Relaxed structures: BaTiO3

Hydrostatic pressure was applied to BaTiO3. The atoms and the lattice relaxed at each pressure.

BaTiO3 (Pm-3m), at 2 GPa, relaxed in PBE (VASP):
{"group": "Pm-3m", "cell": {"a": 4.017}, "sites": [["Ba", "1b", 0.5, 0.5, 0.5], ["O", "3d", 0, 0, 0.5], ["Ti", "1a", 0, 0, 0]]}

BaTiO3 (Pm-3m), at 4 GPa, relaxed in PBE (VASP):
{"group": "Pm-3m", "cell": {"a": 4.002}, "sites": [["Ba", "1b", 0.5, 0.5, 0.5], ["O", "3d", 0, 0, 0.5], ["Ti", "1a", 0, 0, 0]]}

BaTiO3 (Pm-3m), at 6 GPa, relaxed in PBE (VASP):
{"group": "Pm-3m", "cell": {"a": 3.987}, "sites": [["Ba", "1b", 0.5, 0.5, 0.5], ["O", "3d", 0, 0, 0.5], ["Ti", "1a", 0, 0, 0]]}
